Relaxed structures: YRuIrSi2

In YRuIrSi2, every Ir atom was replaced by Zn or Pd. Each began in the structure of YRuIrSi2, and the atoms and the lattice relaxed within its symmetry.

YRuIrSi2 (I-4m2), relaxed in AM05 (VASP):
{"group": "I-4m2", "cell": {"a": 4.083, "c": 9.678}, "sites": [["Ir", "2c", 0, 0.5, 0.25], ["Ru", "2d", 0, 0.5, 0.75], ["Si", "4e", 0, 0, 0.3739], ["Y", "2a", 0, 0, 0]]}

YRuZnSi2 (I-4m2), relaxed in PBEsol (our DFT code):
{"group": "I-4m2", "cell": {"a": 3.936, "c": 10.394}, "sites": [["Ru", "2d", 0, 0.5, 0.75], ["Si", "4e", 0, 0, 0.386], ["Y", "2a", 0, 0, 0], ["Zn", "2c", 0, 0.5, 0.25]]}

YRuZnSi2 (I-4m2), relaxed in AM05 (VASP):
{"group": "I-4m2", "cell": {"a": 3.927, "c": 10.413}, "sites": [["Ru", "2d", 0, 0.5, 0.75], ["Si", "4e", 0, 0, 0.3864], ["Y", "2a", 0, 0, 0], ["Zn", "2c", 0, 0.5, 0.25]]}

YRuPdSi2 (I-4m2), relaxed in AM05 (VASP):
{"group": "I-4m2", "cell": {"a": 4.022, "c": 9.996}, "sites": [["Pd", "2c", 0, 0.5, 0.25], ["Ru", "2d", 0, 0.5, 0.75], ["Si", "4e", 0, 0, 0.3797], ["Y", "2a", 0, 0, 0]]}

YRuPdSi2 (I-4m2), relaxed in r2SCAN+SOC (our DFT code):
{"group": "I-4m2", "cell": {"a": 4.058, "c": 10.036}, "sites": [["Pd", "2c", 0, 0.5, 0.25], ["Ru", "2d", 0, 0.5, 0.75], ["Si", "4e", 0, 0, 0.379], ["Y", "2a", 0, 0, 0]]}
